Relaxed structures: HfSiC2

One point defect at a time was put into HfSiC2: C vacancy (site 3 of 8); Hf vacancy (site 2 of 4); Si-on-Hf antisite (site 3 of 4). The perfect cell has 48 atoms. Its lattice was held, and the atoms relaxed.

HfSiC2 (P3m1), relaxed in r2SCAN:
{"group": "P3m1", "cell": {"a": 3.301, "c": 22.19}, "sites": [["C", "1a", 0, 0, 0.3839], ["C", "1a", 0, 0, 0.9094], ["C", "1b", "1/3", "2/3", 0.0486], ["C", "1b", "1/3", "2/3", 0.2725], ["C", "1b", "1/3", "2/3", 0.6605], ["C", "1c", "2/3", "1/3", 0.16], ["C", "1c", "2/3", "1/3", 0.5224], ["C", "1c", "2/3", "1/3", 0.798], ["Hf", "1a", 0, 0, 0.0092], ["Hf", "1a", 0, 0, 0.4841], ["Hf", "1b", "1/3", "2/3", 0.7583], ["Hf", "1c", "2/3", "1/3", 0.6207], ["Si", "1b", "1/3", "2/3", 0.133], ["Si", "1b", "1/3", "2/3", 0.3585], ["Si", "1c", "2/3", "1/3", 0.2458], ["Si", "1c", "2/3", "1/3", 0.8831]]}

HfSiC2 (P3m1), relaxed in PBEsol:
{"group": "P3m1", "cell": {"a": 3.284, "c": 22.155}, "sites": [["C", "1a", 0, 0, 0.3839], ["C", "1a", 0, 0, 0.9094], ["C", "1b", "1/3", "2/3", 0.0488], ["C", "1b", "1/3", "2/3", 0.2726], ["C", "1b", "1/3", "2/3", 0.6604], ["C", "1c", "2/3", "1/3", 0.1602], ["C", "1c", "2/3", "1/3", 0.5223], ["C", "1c", "2/3", "1/3", 0.798], ["Hf", "1a", 0, 0, 0.0089], ["Hf", "1a", 0, 0, 0.4839], ["Hf", "1b", "1/3", "2/3", 0.7578], ["Hf", "1c", "2/3", "1/3", 0.6202], ["Si", "1b", "1/3", "2/3", 0.1334], ["Si", "1b", "1/3", "2/3", 0.3589], ["Si", "1c", "2/3", "1/3", 0.2461], ["Si", "1c", "2/3", "1/3", 0.8834]]}

A neutral C vacancy (site 3 of 8) in HfSiC2 (P3m1), 48-atom cell, relaxed in r2SCAN:
{"group": "P31m", "cell": {"a": 5.717, "c": 22.19}, "sites": [["C", "1a", 0, 0, 0.5223], ["C", "1a", 0, 0, 0.799], ["C", "2b", "1/3", "2/3", 0.1616], ["C", "2b", "1/3", "2/3", 0.5223], ["C", "2b", "1/3", "2/3", 0.7981], ["C", "3c", 0, 0.3338, 0.3828], ["C", "3c", 0, 0.336, 0.9097], ["C", "3c", 0, 0.658, 0.0503], ["C", "3c", 0, 0.666, 0.2715], ["C", "3c", 0, 0.6665, 0.6609], ["Hf", "1a", 0, 0, 0.6211], ["Hf", "2b", "1/3", "2/3", 0.6211], ["Hf", "3c", 0, 0.3247, 0.0089], ["Hf", "3c", 0, 0.3335, 0.4842], ["Hf", "3c", 0, 0.6677, 0.7586], ["Si", "1a", 0, 0, 0.2432], ["Si", "1a", 0, 0, 0.8847], ["Si", "2b", "1/3", "2/3", 0.2469], ["Si", "2b", "1/3", "2/3", 0.883], ["Si", "3c", 0, 0.6185, 0.1303], ["Si", "3c", 0, 0.6688, 0.3585]]}

A neutral C vacancy (site 3 of 8) in HfSiC2 (P3m1), 48-atom cell, relaxed in PBEsol:
{"group": "P31m", "cell": {"a": 5.688, "c": 22.155}, "sites": [["C", "1a", 0, 0, 0.5221], ["C", "1a", 0, 0, 0.799], ["C", "2b", "1/3", "2/3", 0.1615], ["C", "2b", "1/3", "2/3", 0.5223], ["C", "2b", "1/3", "2/3", 0.7984], ["C", "3c", 0, 0.3341, 0.3824], ["C", "3c", 0, 0.3348, 0.91], ["C", "3c", 0, 0.6616, 0.0503], ["C", "3c", 0, 0.6667, 0.661], ["C", "3c", 0, 0.6672, 0.2711], ["Hf", "1a", 0, 0, 0.6204], ["Hf", "2b", "1/3", "2/3", 0.6206], ["Hf", "3c", 0, 0.3283, 0.0088], ["Hf", "3c", 0, 0.3337, 0.4842], ["Hf", "3c", 0, 0.6673, 0.7581], ["Si", "1a", 0, 0, 0.2443], ["Si", "1a", 0, 0, 0.8844], ["Si", "2b", "1/3", "2/3", 0.2468], ["Si", "2b", "1/3", "2/3", 0.8834], ["Si", "3c", 0, 0.6255, 0.1311], ["Si", "3c", 0, 0.6687, 0.3589]]}

A neutral Si-on-Hf antisite (site 3 of 4) in HfSiC2 (P3m1), 48-atom cell, relaxed in r2SCAN:
{"group": "P31m", "cell": {"a": 5.717, "c": 22.19}, "sites": [["C", "1a", 0, 0, 0.0464], ["C", "1a", 0, 0, 0.273], ["C", "1a", 0, 0, 0.6744], ["C", "2b", "1/3", "2/3", 0.0468], ["C", "2b", "1/3", "2/3", 0.2729], ["C", "2b", "1/3", "2/3", 0.6606], ["C", "3c", 0, 0.3082, 0.793], ["C", "3c", 0, 0.3314, 0.526], ["C", "3c", 0, 0.3332, 0.1593], ["C", "3c", 0, 0.664, 0.9057], ["C", "3c", 0, 0.6668, 0.3857], ["Hf", "2b", "1/3", "2/3", 0.7576], ["Hf", "3c", 0, 0.3248, 0.625], ["Hf", "3c", 0, 0.6656, 0.4868], ["Hf", "3c", 0, 0.666, 0.0066], ["Si", "1a", 0, 0, 0.1317], ["Si", "1a", 0, 0, 0.3597], ["Si", "1a", 0, 0, 0.7616], ["Si", "2b", "1/3", "2/3", 0.1319], ["Si", "2b", "1/3", "2/3", 0.3597], ["Si", "3c", 0, 0.3303, 0.8788], ["Si", "3c", 0, 0.3332, 0.2458]]}

A neutral Si-on-Hf antisite (site 3 of 4) in HfSiC2 (P3m1), 48-atom cell, relaxed in PBEsol:
{"group": "P31m", "cell": {"a": 5.688, "c": 22.155}, "sites": [["C", "1a", 0, 0, 0.0466], ["C", "1a", 0, 0, 0.2731], ["C", "1a", 0, 0, 0.6746], ["C", "2b", "1/3", "2/3", 0.0471], ["C", "2b", "1/3", "2/3", 0.2731], ["C", "2b", "1/3", "2/3", 0.6602], ["C", "3c", 0, 0.3094, 0.7931], ["C", "3c", 0, 0.3317, 0.5258], ["C", "3c", 0, 0.3332, 0.1595], ["C", "3c", 0, 0.6642, 0.9058], ["C", "3c", 0, 0.6668, 0.3857], ["Hf", "2b", "1/3", "2/3", 0.757], ["Hf", "3c", 0, 0.3238, 0.6243], ["Hf", "3c", 0, 0.6656, 0.4865], ["Hf", "3c", 0, 0.666, 0.0063], ["Si", "1a", 0, 0, 0.1321], ["Si", "1a", 0, 0, 0.36], ["Si", "1a", 0, 0, 0.7614], ["Si", "2b", "1/3", "2/3", 0.1323], ["Si", "2b", "1/3", "2/3", 0.36], ["Si", "3c", 0, 0.3312, 0.8792], ["Si", "3c", 0, 0.3332, 0.2461]]}
